Orthorhombic RbZnVF6 from first principles

The starting structure is that of CsCuVF6 (Imma), with Cu replaced by Zn, and Cs replaced by Rb.

VASP relaxed the atoms and the lattice in PBE+U, with PBE PAW potentials (F, V_pv, Zn, Rb_sv), a 520 eV cutoff, Gaussian smearing of 0.05 eV, U = 3.25 eV on V d and 4×4×4 k-points along the computed cell's own vectors. r2SCAN was run once at that geometry, with no U, from the same starting spins. The spins are collinear and spin–orbit coupling is left out, so no moment has an orbital part. An atom's moment is the part within a sphere round it, so the atoms' moments needn't add up to the cell's. In a test, such moments on V to Ni lay typically 0.2 to 0.4 μB from measured ordered moments. In a test, a search of spin orders like the one below ended with antiparallel spins for three in four known antiferromagnets, and with parallel ones for seven in eight ferromagnets.

Computing times, on virtual CPUs of a shared Intel Xeon server
Method | k-points | Work | Runs | Total CPU time
PBE+U (VASP) | 4×4×4 | 1 cell of 18 atoms, relaxed | 3 | 5.4 h
r2SCAN (VASP) | 4×4×4 | 1 cell of 18 atoms, fixed geometry | 1 | 3.7 h
A total includes any relaxation, mostly from another method's geometry, and further runs for band edges, spin states, other properties or references, whose cells and meshes can differ.

The PBE+U formation energy is against the pure elements, each relaxed by the same method but with no U on V. It includes the fitted corrections of Wang et al. (2021) that the Materials Project uses: −0.462 eV for each F and −1.700 eV for each V. In a test on known compounds, such values lay typically 0.05 eV per atom from measured enthalpies, and over 0.18 in one case of ten. It doesn't show whether the crystal is stable against other compounds.

The crystal is orthorhombic (Imma). Its 18-atom cell in JSON:
{"lattice_angstrom": [[-3.6648, 3.7987, 5.3021], [3.6648, -3.7987, 5.3021], [3.6648, 3.7987, -5.3021]], "species": ["F", "F", "F", "F", "F", "F", "F", "F", "F", "F", "F", "F", "V", "V", "Zn", "Zn", "Rb", "Rb"], "fractional": [[0.3131, 0.0631, 0.25], [0.9241, 0.6741, 0.25], [0.33, 0.6848, 0.2608], [0.924, 0.0692, 0.2392], [0.33, 0.0692, 0.6452], [0.924, 0.6848, 0.8548], [0.6869, 0.9369, 0.75], [0.0759, 0.3259, 0.75], [0.67, 0.3152, 0.7392], [0.076, 0.9308, 0.7608], [0.67, 0.9308, 0.3548], [0.076, 0.3152, 0.1452], [0.0, 0.0, 0.0], [0.5, 0.0, 0.5], [0.0, 0.0, 0.5], [0.0, 0.5, 0.0], [0.3586, 0.6086, 0.75], [0.6414, 0.3914, 0.25]]}

Spin moments in μB, in the same order of atoms:
PBE+U: 0.01 0.00 0.00 0.00 0.00 0.00 0.01 0.00 0.00 0.00 0.00 0.00 1.90 1.90 0.00 0.00 0.00 0.00
r2SCAN: 0.03 0.00 0.00 0.00 0.00 0.00 0.03 0.00 0.00 0.00 0.00 0.00 1.86 1.86 0.00 0.00 0.00 0.00

Property | Method and value
Net spin moment of the 18-atom cell | PBE+U gives 4.00 μB, r2SCAN gives 4.00 μB
Formation energy | PBE+U gives −3.028 eV/atom
Volume | PBE+U gives 16.40 Å³ per atom

In PBE+U the state given has parallel spins, and a gap at the computed k-points. Its spins started with sizes of 3 μB on V. The crystal was first relaxed from a start with parallel spins, and one other pattern of signs was then tried at that geometry. The first state is the one given. The other had antiparallel spins that cancel, and lay within 1 meV per atom of V of it, above or below. So small a difference leaves the true order open. The relaxation kept the symmetry of the atoms and their starting spins. Any distortions of under 0.02 Å were then averaged out.